Relaxed structures: HfGeTe4

Films of HfGeTe4 with (110) faces were cut to different thicknesses. Each has the bulk's composition, and bare surfaces. The in-plane lattice was held at the bulk's, and all atoms relaxed.

HfGeTe4 (Cmc21), relaxed in PBE (GPAW):
{"group": "Cmc2_1", "cell": {"a": 4.021, "b": 16.968, "c": 11.074}, "sites": [["Ge", "4a", 0, 0.2295, 0.4619], ["Hf", "4a", 0, 0.3432, 0.2721], ["Te", "4a", 0, 0.03, 0.7403], ["Te", "4a", 0, 0.1076, 0.9593], ["Te", "4a", 0, 0.2753, 0.6986], ["Te", "4a", 0, 0.3748, 0.9999]]}

The (110) surface of HfGeTe4 (Cmc21), 3.8 Å film, relaxed in PBE (GPAW):
12
Lattice="11.0774 0 0 0 8.7136 0 0 0 15.9527" pbc="T T F"
Te 10.142 3.863 5.759
Te 4.401 2.535 6.01
Te 5.876 5.872 6.928
Hf 8.391 4.593 7.737
Ge 0.428 3.371 7.944
Te 8.069 7.323 7.894
Ge 5.967 3.22 8.009
Te 2.531 7.982 8.059
Hf 2.852 1.999 8.215
Te 0.337 0.719 9.025
Te 9.94 4.057 9.942
Te 4.603 2.729 10.194

The (110) surface of HfGeTe4 (Cmc21), 7.7 Å film, relaxed in PBE (GPAW):
24
Lattice="11.0774 0 0 0 8.7136 0 0 0 19.795" pbc="T T F"
Te 5.25 2.003 6.083
Te 8.88 3.222 6.643
Hf 2.804 1.862 7.276
Ge 0.308 3.192 7.257
Te 5.927 6.141 7.334
Te 8.343 7.305 7.82
Te 3.216 7.94 8.186
Te 0.534 0.486 8.535
Ge 5.831 2.799 8.637
Hf 8.061 4.752 9.038
Te 0.018 4.876 9.292
Te 3.287 3.466 9.415
Te 8.826 2.065 10.38
Te 5.556 0.655 10.502
Hf 2.522 0.779 10.757
Ge 0.292 2.732 11.158
Te 6.073 5.045 11.26
Te 8.755 6.304 11.609
Te 2.804 6.939 11.975
Ge 5.846 2.339 12.538
Hf 8.343 3.669 12.519
Te 0.389 8.103 12.461
Te 3.341 2.308 13.152
Te 10.789 3.528 13.712

The (110) surface of HfGeTe4 (Cmc21), 11.5 Å film, relaxed in PBE (GPAW):
36
Lattice="11.0774 0 0 0 8.7136 0 0 0 23.6372" pbc="T T F"
Te 5.269 1.834 6.041
Te 8.833 3.028 6.664
Hf 2.802 1.755 7.199
Ge 0.282 3.099 7.192
Te 5.886 5.965 7.305
Te 8.274 7.137 7.831
Te 3.192 7.831 8.13
Te 0.49 0.473 8.47
Ge 5.896 2.624 8.596
Hf 8.032 4.561 9.06
Te 11.064 4.81 9.222
Te 3.344 3.415 9.287
Te 5.589 0.454 10.336
Hf 2.569 0.781 10.605
Te 8.807 2.123 10.667
Ge 0.397 2.69 10.97
Te 6.062 4.972 11.241
Te 8.517 6.176 11.632
Te 2.978 7.007 12.005
Te 0.523 8.212 12.397
Ge 5.935 1.779 12.667
Te 3.268 2.347 12.97
Hf 8.107 3.689 13.032
Te 0.05 4.016 13.301
Te 8.883 1.055 14.35
Te 5.525 8.374 14.415
Hf 2.494 8.622 14.577
Ge 0.358 1.846 15.041
Te 6.029 3.997 15.167
Te 8.731 5.352 15.507
Te 2.735 6.046 15.806
Te 0.348 7.219 16.332
Ge 5.821 1.37 16.446
Hf 8.341 2.715 16.438
Te 3.294 1.442 16.973
Te 10.808 2.636 17.596
